Relaxed structures: NiCu

In NiCu, every Cu atom was replaced by Fe, Mo or Ru. Each began in the structure of NiCu, and the atoms and the lattice relaxed within its symmetry.

NiCu (P4/mmm), relaxed in PBEsol (Quantum ESPRESSO):
{"group": "P4/mmm", "cell": {"a": 2.464, "c": 3.546}, "sites": [["Cu", "1d", 0.5, 0.5, 0.5], ["Ni", "1a", 0, 0, 0]]}

NiCu (P4/mmm), relaxed in rSCAN (VASP):
{"group": "P4/mmm", "cell": {"a": 2.467, "c": 3.57}, "sites": [["Cu", "1d", 0.5, 0.5, 0.5], ["Ni", "1a", 0, 0, 0]]}

NiCu (P4/mmm), relaxed in revPBE (SIESTA):
{"group": "P4/mmm", "cell": {"a": 2.534, "c": 3.628}, "sites": [["Cu", "1d", 0.5, 0.5, 0.5], ["Ni", "1a", 0, 0, 0]]}

NiFe (P4/mmm), spin-polarized, relaxed in rSCAN (VASP):
{"group": "P4/mmm", "cell": {"a": 2.504, "c": 3.537}, "sites": [["Fe", "1d", 0.5, 0.5, 0.5], ["Ni", "1a", 0, 0, 0]]}

NiMo (P4/mmm), relaxed in PBEsol (Quantum ESPRESSO):
{"group": "P4/mmm", "cell": {"a": 2.6, "c": 3.759}, "sites": [["Mo", "1d", 0.5, 0.5, 0.5], ["Ni", "1a", 0, 0, 0]]}

NiMo (P4/mmm), relaxed in rSCAN (VASP):
{"group": "P4/mmm", "cell": {"a": 2.62, "c": 3.756}, "sites": [["Mo", "1d", 0.5, 0.5, 0.5], ["Ni", "1a", 0, 0, 0]]}

NiMo (P4/mmm), relaxed in revPBE (SIESTA):
{"group": "P4/mmm", "cell": {"a": 2.644, "c": 3.831}, "sites": [["Mo", "1d", 0.5, 0.5, 0.5], ["Ni", "1a", 0, 0, 0]]}

NiRu (P4/mmm), relaxed in PBEsol (Quantum ESPRESSO):
{"group": "P4/mmm", "cell": {"a": 2.562, "c": 3.629}, "sites": [["Ni", "1a", 0, 0, 0], ["Ru", "1d", 0.5, 0.5, 0.5]]}

NiRu (P4/mmm), relaxed in rSCAN (VASP):
{"group": "P4/mmm", "cell": {"a": 2.574, "c": 3.636}, "sites": [["Ni", "1a", 0, 0, 0], ["Ru", "1d", 0.5, 0.5, 0.5]]}

NiMo (P4/mmm), held on the lattice of NiCu, spin-polarized, relaxed in PBEsol (Quantum ESPRESSO):
{"group": "P4/mmm", "cell": {"a": 2.464, "c": 3.546}, "sites": [["Mo", "1d", 0.5, 0.5, 0.5], ["Ni", "1a", 0, 0, 0]]}

NiMo (P4/mmm), held on the lattice of NiCu, spin-polarized, relaxed in rSCAN (VASP):
{"group": "P4/mmm", "cell": {"a": 2.467, "c": 3.57}, "sites": [["Mo", "1d", 0.5, 0.5, 0.5], ["Ni", "1a", 0, 0, 0]]}
